Relaxed structures: InAl3BAs5

In InAl3BAs5, every As atom was replaced by N, P or Sb. Each began in the structure of InAl3BAs5, and the atoms and the lattice relaxed within its symmetry.

InAl3BN5 (R3m), unstable to distortion according to a learned potential, relaxed in PBEsol:
{"group": "R3m", "cell": {"a": 3.087, "c": 38.213}, "sites": [["Al", "3a", 0, 0, 0.5944], ["Al", "3a", 0, 0, 0.8084], ["Al", "3a", 0, 0, 0.994], ["B", "3a", 0, 0, 0.2048], ["In", "3a", 0, 0, 0.4025], ["N", "3a", 0, 0, 0.0422], ["N", "3a", 0, 0, 0.2442], ["N", "3a", 0, 0, 0.4586], ["N", "3a", 0, 0, 0.6434], ["N", "3a", 0, 0, 0.8577]]}
